TiSiC2 (Pmm2)

TiSiC2 was derived from GeSiC2 (Pmm2; itself made from C by substitution) by replacing Ge by Ti.

VASP relaxed the cell in PBEsol, with PBE PAW potentials (C, Si, Ti_sv), a 520 eV cutoff, Gaussian smearing of 0.1 eV. That geometry also served for rSCAN (VASP).

Computing times, on virtual CPUs of a shared server
Method | k-points | One run
PBEsol (VASP) | 11×15×7 | 66 s on 1 CPU
rSCAN (VASP) | 11×15×7 | 2.4 min on 1 CPU
One run is the wall time to compute the 4-atom cell from scratch, at fixed geometry with those k-points, plus any analysis of its bands, orbitals and charges, which differs between methods.

The cell's proportions changed by 31% as it relaxed. A machine-learned potential finds that this structure, once disturbed, distorts and gains at least 289 meV per atom. The density of states is a broadened average over interpolated bands, and can be 20% or more from the value at the Fermi level itself. The formation energy's elemental references include diamond-cubic C. The Fermi velocity is from interpolated bands, which at times puts it 10 to 20% too low.

Property | PBEsol | rSCAN
Formation energy (eV/atom) | 0.265 | n/a
Volume per atom (Å³) | 11.08 | n/a
Density of states at E_F (states/eV per atom) | 0.39 | 0.34
Mean Fermi velocity (10⁵ m/s) | 4.7 | 5.3

It has no band gap in PBEsol, and the states at the Fermi level are mainly Ti d. Local-orbital PBE in the program CP2K has no result, as its relaxation didn't settle in 14 steps. The machine-learned potential PET-OMat-S has no result, as it relaxes the parent to another structure.

In PBEsol it is unstable against its elements.

The crystal is orthorhombic (Pmm2). Its primitive cell in JSON:
{"lattice_angstrom": [[2.9396, 0.0, 0.0], [0.0, 2.5613, 0.0], [0.0, 0.0, 5.8872]], "species": ["C", "C", "Si", "Ti"], "fractional": [[0.5, 0.0, 0.3049], [0.5, 0.5, 0.43], [0.0, 0.0, 0.0701], [0.0, 0.5, 0.6949]]}